Crystal record: CuBi2S3F (P21/m)

This crystal was modelled from AgBi2S3F (P21/m) by replacing Ag by Cu.

Method
We optimised the atoms and lattice with plane-wave PBEsol in GPAW, keeping the symmetry. We then ran EV93 (VASP) on the result.

Computing times, on virtual CPUs of a shared Intel Xeon server
Method | k-points | One run
PBEsol (GPAW) | 4×7×3 | 3.4 min on 4 CPUs
EV93 (VASP) | 4×7×3 | not given
One run is the wall time to compute the 14-atom cell from scratch, at fixed geometry with those k-points, plus any analysis of its bands, orbitals and charges, which differs between methods.

Spin-orbit coupling is left out of the properties listed below, though the crystal holds Bi. The formation energy's elemental references include the S8 molecule. Optical values are for the mean permittivity over polarisations, from direct transitions, broadened by 0.1 eV or more, and lack excitons, local fields and phonons. They have a k-mesh of their own (6×10×4), which can leave them a few per cent off. In tests on known crystals, the index and extinction at 193 nm were typically 0.1 off, and at times 0.6. EV93 is Engel and Vosko's GGA, whose exchange was fitted to atoms' potentials and not to energies. EV93 typically makes a semiconductor's gap 0.6 eV too narrow.

Properties
Property | PBEsol | EV93
Band gap (eV) | 0.00 | 0.15
Formation energy (eV/atom) | −0.666 | n/a
Volume per atom (Å³) | 19.57 | n/a
Reflectance at 589 nm (%) | 47.8 | n/a
Refractive index at 589 nm | 4.11 | n/a
Extinction coefficient at 193 nm | 1.97 | n/a

It has no band gap in PBEsol. Local-orbital PBEsol+D3 in the program SIESTA disagrees on the formation energy, giving −0.848 eV/atom. r2SCAN in the program VASP has no result, as its relaxation didn't settle in 14 steps. The machine-learned potential PET-MAD-S 1.6 has no result, as it relaxes the crystal to another structure.

Structure
The crystal is monoclinic (P21/m). Its primitive cell in POSCAR format:
CuBi2S3F
1.0
7.3294 0 -0.0116
0 3.8906 0
-2.8584 0 9.6108
F S Cu Bi
2 6 2 4
Direct
0.5911 0.75 0.9247
0.4089 0.25 0.0753
0.0351 0.75 0.1538
0.9649 0.25 0.8462
0.1777 0.75 0.643
0.8223 0.25 0.357
0.6952 0.75 0.5936
0.3048 0.25 0.4064
0.0993 0.75 0.3949
0.9007 0.25 0.6051
0.2212 0.75 0.9415
0.7788 0.25 0.0585
0.5402 0.75 0.3283
0.4598 0.25 0.6717

Cu has 6 S at 2.33 to 2.76 Å.